CoHfF6 (Cmme)

The starting structure is that of PbZrF6 (Cmme), with Pb replaced by Co, and Zr replaced by Hf.

Method
VASP relaxed the atoms and the lattice in PBE+U, with PBE PAW potentials (F, Co, Hf_pv), a 520 eV cutoff, Gaussian smearing of 0.05 eV, U = 3.32 eV on Co d and 4×4×5 k-points along the computed cell's own vectors. r2SCAN was run once at that geometry, with no U, from the same starting spins. The spins are collinear and spin–orbit coupling is left out, so no moment has an orbital part. An atom's moment is the part within a sphere round it, so the atoms' moments needn't add up to the cell's. In a test, such moments on V to Ni lay typically 0.2 to 0.4 μB from measured ordered moments. In a test, a search of spin orders like the one below ended with antiparallel spins for three in four known antiferromagnets, and with parallel ones for seven in eight ferromagnets.

Computing times, on virtual CPUs of a shared server
Method | k-points | Work | Runs | Total CPU time
PBE+U (VASP) | 4×4×5 | 1 cell of 16 atoms, relaxed | 5 | 56 min
r2SCAN (VASP) | 4×4×5 | 1 cell of 16 atoms, fixed geometry | 1 | 36 min
A total includes any relaxation, mostly from another method's geometry, and further runs for band edges, spin states, other properties or references, whose cells and meshes can differ.

A machine-learned potential finds that the relaxed structure, once disturbed, distorts and gains about 64 meV per atom or more. The PBE+U formation energy is against the pure elements, each relaxed by the same method but with no U on Co. It includes the fitted corrections of Wang et al. (2021) that the Materials Project uses: −0.462 eV for each F and −1.638 eV for each Co. In a test on known compounds, such values lay typically 0.05 eV per atom from measured enthalpies, and over 0.18 in one case of ten. It doesn't show whether the crystal is stable against other compounds.

Structure
The crystal is orthorhombic (Cmme). Its 16-atom cell in extended XYZ format, in Å:
16
Lattice="3.7761 -5.0761 0 3.7761 5.0761 0 0 0 4.9353" pbc="T T T"
F 2.491 1.307 1.378
F 1.285 -1.307 1.378
F 2.491 -1.307 3.557
F 1.285 1.307 3.557
F 3.776 -0.959 0.869
F 3.776 -4.117 0.869
F 3.776 0.959 4.066
F 3.776 4.117 4.066
F 6.267 -1.307 1.378
F 5.061 1.307 1.378
F 6.267 1.307 3.557
F 5.061 -1.307 3.557
Co 3.776 2.538 2.433
Co 3.776 -2.538 2.503
Hf 5.664 0 0
Hf 1.888 0 0

Spin moments in μB, in the same order of atoms:
PBE+U: 0.02 0.02 −0.02 −0.02 −0.01 −0.01 0.01 0.01 0.02 0.02 −0.02 −0.02 2.82 −2.82 0.00 0.00
r2SCAN: 0.03 0.03 −0.03 −0.03 −0.01 −0.01 0.01 0.01 0.03 0.03 −0.03 −0.03 2.80 −2.80 0.00 0.00

Results
Property | Method and value
Net spin moment of the 16-atom cell | PBE+U gives 0.00 μB, r2SCAN gives 0.00 μB
Formation energy | PBE+U gives −3.395 eV/atom
Volume | PBE+U gives 11.82 Å³ per atom

In PBE+U the state given has antiparallel spins that cancel, and a gap at the computed k-points. Its spins started with sizes of 4 μB on Co. The crystal was first relaxed from a start with parallel spins, and one other pattern of signs was then tried at that geometry. That lay 1 meV per atom of Co below the first state, so it was relaxed in its turn and is the one given. The first had parallel spins, with a net moment of 6.00 μB for this cell. So small a difference leaves the true order open. The relaxation kept the symmetry of the atoms and their starting spins. Any distortions of under 0.02 Å were then averaged out.